Computed properties of Ru3Al2Si (P4/mmm)

This crystal was built from Co3Al2Si (P4/mmm) by replacing Co by Ru.

Method
r2SCAN: meta-GGA DFT (our DFT code), gave the structure
HSE06: hybrid DFT (our DFT code), relaxed for itself
PBEsol: plane-wave DFT (our DFT code), relaxed for itself
SevenNet-0: machine-learned potential, relaxed for itself

Computing times, on virtual CPUs of a shared Intel Xeon server
Method | k-points | One run
r2SCAN (our DFT code) | 14×14×5 | 2.2 min on 1 CPU
r2SCAN (VASP) | 14×14×5 | not given
PBEsol (our DFT code) | 14×14×5 | 61 s on 1 CPU
r2SCAN (our DFT code, second run) | 14×14×5 | 76 s on 1 CPU
HSE06 (our DFT code) | 11×11×4 | 1.8 min on 4 CPUs
HSE12 (our DFT code) | 11×11×4 | 2.3 min on 4 CPUs
SevenNet-0 | n/a | 1.2 s on 1 CPU
One run is the wall time to compute the 6-atom cell from scratch, at fixed geometry with those k-points, plus any analysis of its bands, orbitals and charges, which differs between methods.

HSE06 tends to make a metal's bands too wide and its moments too large, so a GGA is often nearer to measurement. The density of states is a broadened average over interpolated bands, and can be 20% or more from the value at the Fermi level itself.

Properties
Property | r2SCAN | HSE06 | PBEsol | SevenNet-0
Formation energy (eV/atom) | −0.752 | −0.896 | −0.710 | −0.724
Volume per atom (Å³) | 12.90 | 12.76 | 12.83 | 13.22
Bulk modulus (GPa) | n/a | 247 | 238 | 212
Density of states at E_F (states/eV per atom) | 0.57 | 0.36 | 0.60 | n/a
Shear modulus (GPa) | n/a | 134 | 126 | 63
Debye temperature from elasticity (K) | n/a | 567 | 551 | 396
Highest phonon at Γ (cm⁻¹) | 370 | 407 | 370 | 330

It has no band gap in r2SCAN, and the states at the Fermi level are mainly Ru d. It has none in HSE06 or HSE12 either.

Stability
At 0 K, r2SCAN finds no imaginary vibration at the zone centre.

Structure
The crystal is tetragonal, P4/mmm (No. 123), with a = 2.949 Å, c = 8.897 Å. Its sites are Al 2h (1/2, 1/2, 0.166); Si 1d (1/2, 1/2, 1/2); Ru 1a (0, 0, 0), 2g (0, 0, 0.343).